Relaxed structures: Zr3TiO8

In Zr3TiO8, every O atom was replaced by S or Se. Each began in the structure of Zr3TiO8, and the atoms and the lattice relaxed within its symmetry.

Zr3TiO8 (Cmmm), relaxed in HSE06 (VASP):
{"group": "Cmmm", "cell": {"a": 6.757, "b": 6.778, "c": 6.358}, "sites": [["O", "4g", 0.205, 0.5, 0], ["O", "4h", 0.1936, 0.5, 0.5], ["O", "8n", 0, 0.1892, 0.2362], ["Ti", "2a", 0, 0, 0], ["Zr", "2d", 0, 0, 0.5], ["Zr", "4l", 0, 0.5, 0.2449]]}

Zr3TiO8 (Cmmm), relaxed in PBEsol (Quantum ESPRESSO):
{"group": "Cmmm", "cell": {"a": 6.753, "b": 6.767, "c": 6.339}, "sites": [["O", "4g", 0.2053, 0.5, 0], ["O", "4h", 0.1941, 0.5, 0.5], ["O", "8n", 0, 0.1897, 0.2363], ["Ti", "2a", 0, 0, 0], ["Zr", "2d", 0, 0, 0.5], ["Zr", "4l", 0, 0.5, 0.245]]}

Zr3TiO8 (Cmmm), relaxed in BEEF-vdW (VASP):
{"group": "Cmmm", "cell": {"a": 6.844, "b": 6.864, "c": 6.414}, "sites": [["O", "4g", 0.2043, 0.5, 0], ["O", "4h", 0.1941, 0.5, 0.5], ["O", "8n", 0, 0.1898, 0.2369], ["Ti", "2a", 0, 0, 0], ["Zr", "2d", 0, 0, 0.5], ["Zr", "4l", 0, 0.5, 0.2451]]}

Zr3TiO8 (Cmmm), relaxed in WC (SIESTA):
{"group": "Cmmm", "cell": {"a": 6.764, "b": 6.777, "c": 6.364}, "sites": [["O", "4g", 0.2049, 0.5, 0], ["O", "4h", 0.194, 0.5, 0.5], ["O", "8n", 0, 0.1897, 0.2364], ["Ti", "2a", 0, 0, 0], ["Zr", "2d", 0, 0, 0.5], ["Zr", "4l", 0, 0.5, 0.245]]}

Zr3TiS8 (Cmmm), unstable to distortion according to a learned potential, relaxed in HSE06 (VASP):
{"group": "Cmmm", "cell": {"a": 8.514, "b": 8.559, "c": 7.301}, "sites": [["S", "4i", 0, 0.2965, 0], ["S", "4j", 0, 0.3017, 0.5], ["S", "8o", 0.1923, 0, 0.2365], ["Ti", "2a", 0, 0, 0], ["Zr", "2d", 0, 0, 0.5], ["Zr", "4l", 0, 0.5, 0.2454]]}

Zr3TiS8 (Cmmm), unstable to distortion according to a learned potential, relaxed in PBEsol (Quantum ESPRESSO):
{"group": "Cmmm", "cell": {"a": 8.48, "b": 8.535, "c": 7.213}, "sites": [["S", "4i", 0, 0.2946, 0], ["S", "4j", 0, 0.2995, 0.5], ["S", "8o", 0.1945, 0, 0.2363], ["Ti", "2a", 0, 0, 0], ["Zr", "2d", 0, 0, 0.5], ["Zr", "4l", 0, 0.5, 0.2459]]}

Zr3TiS8 (Cmmm), unstable to distortion according to a learned potential, relaxed in r2SCAN (VASP):
{"group": "Cmmm", "cell": {"a": 8.532, "b": 8.579, "c": 7.343}, "sites": [["S", "4i", 0, 0.2962, 0], ["S", "4j", 0, 0.3012, 0.5], ["S", "8o", 0.1931, 0, 0.2372], ["Ti", "2a", 0, 0, 0], ["Zr", "2d", 0, 0, 0.5], ["Zr", "4l", 0, 0.5, 0.2456]]}

Zr3TiS8 (Cmmm), unstable to distortion according to a learned potential, relaxed in BEEF-vdW (VASP):
{"group": "Cmmm", "cell": {"a": 8.582, "b": 8.632, "c": 7.354}, "sites": [["S", "4i", 0, 0.2969, 0], ["S", "4j", 0, 0.3012, 0.5], ["S", "8o", 0.1931, 0, 0.2373], ["Ti", "2a", 0, 0, 0], ["Zr", "2d", 0, 0, 0.5], ["Zr", "4l", 0, 0.5, 0.2456]]}

Zr3TiS8 (Cmmm), unstable to distortion according to a learned potential, relaxed in WC (SIESTA):
{"group": "Cmmm", "cell": {"a": 8.491, "b": 8.544, "c": 7.231}, "sites": [["S", "4i", 0, 0.295, 0], ["S", "4j", 0, 0.2997, 0.5], ["S", "8o", 0.1945, 0, 0.2367], ["Ti", "2a", 0, 0, 0], ["Zr", "2d", 0, 0, 0.5], ["Zr", "4l", 0, 0.5, 0.246]]}

Zr3TiSe8 (Cmmm), unstable to distortion according to a learned potential, relaxed in PBEsol (Quantum ESPRESSO):
{"group": "Cmmm", "cell": {"a": 8.936, "b": 8.997, "c": 7.42}, "sites": [["Se", "4i", 0, 0.2929, 0], ["Se", "4j", 0, 0.2974, 0.5], ["Se", "8o", 0.1969, 0, 0.2373], ["Ti", "2a", 0, 0, 0], ["Zr", "2d", 0, 0, 0.5], ["Zr", "4l", 0, 0.5, 0.2461]]}

Zr3TiSe8 (Cmmm), unstable to distortion according to a learned potential, relaxed in r2SCAN (VASP):
{"group": "Cmmm", "cell": {"a": 8.99, "b": 9.048, "c": 7.606}, "sites": [["Se", "4i", 0, 0.2958, 0], ["Se", "4j", 0, 0.3001, 0.5], ["Se", "8o", 0.1945, 0, 0.2381], ["Ti", "2a", 0, 0, 0], ["Zr", "2d", 0, 0, 0.5], ["Zr", "4l", 0, 0.5, 0.2456]]}

Zr3TiSe8 (Cmmm), unstable to distortion according to a learned potential, relaxed in BEEF-vdW (VASP):
{"group": "Cmmm", "cell": {"a": 9.078, "b": 9.141, "c": 7.628}, "sites": [["Se", "4i", 0, 0.2963, 0], ["Se", "4j", 0, 0.2999, 0.5], ["Se", "8o", 0.1946, 0, 0.2382], ["Ti", "2a", 0, 0, 0], ["Zr", "2d", 0, 0, 0.5], ["Zr", "4l", 0, 0.5, 0.2456]]}

Zr3TiSe8 (Cmmm), unstable to distortion according to a learned potential, relaxed in WC (SIESTA):
{"group": "Cmmm", "cell": {"a": 8.96, "b": 9.018, "c": 7.483}, "sites": [["Se", "4i", 0, 0.2935, 0], ["Se", "4j", 0, 0.298, 0.5], ["Se", "8o", 0.1967, 0, 0.2381], ["Ti", "2a", 0, 0, 0], ["Zr", "2d", 0, 0, 0.5], ["Zr", "4l", 0, 0.5, 0.2461]]}
